Relaxed structures: Ti2SnPtSe8

Sheets with different numbers of (100) layers were taken from layered Ti2SnPtSe8, stacked as in the bulk. Indices refer to the conventional cell of the ordered crystal (C2/m). Each sheet stands free in vacuum, and its atoms and in-plane lattice relaxed.

Ti2SnPtSe8 (C2/m), relaxed in rVV10 (our DFT code):
{"group": "C2/m", "cell": {"a": 13.991, "b": 3.724, "c": 12.607, "beta": 120.57}, "sites": [["Pt", "2a", 0, 0, 0], ["Se", "4i", 0.1262, 0, 0.9041], ["Se", "4i", 0.1279, 0.5, 0.6717], ["Se", "4i", 0.1281, 0, 0.388], ["Se", "4i", 0.1363, 0.5, 0.1416], ["Sn", "2c", 0, 0, 0.5], ["Ti", "4i", 0.0101, 0.5, 0.2278]]}

Ti2SnPtSe8 (C2/m), relaxed in r2SCAN+D3(BJ) (our DFT code):
{"group": "C2/m", "cell": {"a": 13.997, "b": 3.654, "c": 12.376, "beta": 119.66}, "sites": [["Pt", "2a", 0, 0, 0], ["Se", "4i", 0.1243, 0, 0.9039], ["Se", "4i", 0.1246, 0, 0.3874], ["Se", "4i", 0.1249, 0.5, 0.6655], ["Se", "4i", 0.1289, 0.5, 0.1381], ["Sn", "2c", 0, 0, 0.5], ["Ti", "4i", 0.0072, 0.5, 0.2308]]}

A sheet of Ti2SnPtSe8 (C2/m), 1 layer, relaxed in HSE06+D3 (VASP):
12
Lattice="12.3352 0 0 0 3.6435 0 0 0 16.2837" pbc="T T F"
Se 10.34 0 6.56
Se 0.882 1.822 6.645
Se 7.316 1.822 6.601
Se 3.89 0 6.672
Pt 0 0 8.142
Sn 6.168 0 8.142
Ti 9.487 1.822 8.123
Ti 2.849 1.822 8.161
Se 8.445 0 9.612
Se 11.453 1.822 9.639
Se 1.995 0 9.724
Se 5.019 1.822 9.683

A sheet of Ti2SnPtSe8 (C2/m), 1 layer, relaxed in rVV10 (our DFT code):
12
Lattice="12.5097 0 0 0 3.7074 0 0 0 16.2837" pbc="T T F"
Se 10.473 0 6.497
Se 0.9 1.854 6.574
Se 7.464 1.854 6.558
Se 3.915 0 6.655
Pt 0 0 8.142
Sn 6.255 0 8.142
Ti 9.676 1.854 8.112
Ti 2.834 1.854 8.172
Se 8.594 0 9.628
Se 5.046 1.854 9.726
Se 11.61 1.854 9.709
Se 2.037 0 9.787

A sheet of Ti2SnPtSe8 (C2/m), 1 layer, relaxed in r2SCAN+D3(BJ) (our DFT code):
12
Lattice="12.3662 0 0 0 3.656 0 0 0 16.2837" pbc="T T F"
Se 10.36 0 6.552
Se 0.882 1.828 6.626
Se 7.336 1.828 6.592
Se 3.904 0 6.668
Pt 0 0 8.142
Sn 6.183 0 8.142
Ti 9.522 1.828 8.127
Ti 2.844 1.828 8.157
Se 8.462 0 9.615
Se 2.006 0 9.732
Se 5.03 1.828 9.691
Se 11.484 1.828 9.657

A sheet of Ti2SnPtSe8 (C2/m), 2 layers, relaxed in HSE06+D3 (VASP):
24
Lattice="12.3884 0 0 0 3.6411 0 0 0 22.3057" pbc="T T F"
Se 4.059 0 6.433
Se 10.393 0 6.449
Se 7.447 1.821 6.53
Se 0.933 1.821 6.664
Ti 3.163 1.821 7.943
Sn 6.374 0 8.07
Pt 12.35 0 8.07
Ti 9.709 1.821 8.06
Se 2.079 0 9.429
Se 8.577 0 9.533
Se 5.111 1.821 9.593
Se 11.561 1.821 9.635
Se 4.323 0 12.67
Se 10.773 0 12.713
Se 7.308 1.821 12.773
Se 1.417 1.821 12.877
Ti 6.175 0 14.246
Pt 3.535 1.821 14.235
Sn 9.51 1.821 14.235
Ti 0.333 0 14.363
Se 2.563 0 15.642
Se 8.437 0 15.776
Se 5.491 1.821 15.856
Se 11.826 1.821 15.873

A sheet of Ti2SnPtSe8 (C2/m), 2 layers, relaxed in rVV10 (our DFT code):
24
Lattice="12.7037 0 0 0 3.7068 0 0 0 22.3057" pbc="T T F"
Se 4.134 0 6.42
Se 10.599 0 6.502
Se 7.673 1.853 6.589
Se 0.928 1.853 6.694
Ti 3.242 1.853 7.928
Pt 12.614 0 8.14
Sn 6.571 0 8.188
Ti 9.985 1.853 8.169
Se 2.127 0 9.475
Se 8.818 0 9.684
Se 5.145 1.853 9.682
Se 11.859 1.853 9.787
Se 4.43 0 12.519
Se 11.144 0 12.623
Se 7.471 1.853 12.622
Se 1.458 1.853 12.83
Ti 6.304 0 14.137
Sn 9.718 1.853 14.118
Pt 3.675 1.853 14.166
Ti 0.343 0 14.378
Se 2.657 0 15.612
Se 8.615 0 15.717
Se 5.689 1.853 15.804
Se 12.154 1.853 15.885

A sheet of Ti2SnPtSe8 (C2/m), 2 layers, relaxed in r2SCAN+D3(BJ) (our DFT code):
24
Lattice="12.4329 0 0 0 3.6564 0 0 0 22.3057" pbc="T T F"
Se 4.078 0 6.484
Se 10.432 0 6.514
Se 7.487 1.828 6.546
Se 0.949 1.828 6.74
Ti 3.198 1.828 8.027
Sn 6.392 0 8.075
Pt 12.384 0 8.144
Ti 9.752 1.828 8.134
Se 2.09 0 9.498
Se 8.58 0 9.583
Se 5.149 1.828 9.649
Se 11.602 1.828 9.727
Se 4.34 0 12.579
Se 10.793 0 12.657
Se 7.361 1.828 12.723
Se 1.418 1.828 12.808
Ti 6.189 0 14.172
Pt 3.557 1.828 14.161
Sn 9.549 1.828 14.231
Ti 0.31 0 14.279
Se 2.559 0 15.566
Se 8.454 0 15.759
Se 5.51 1.828 15.792
Se 11.863 1.828 15.822
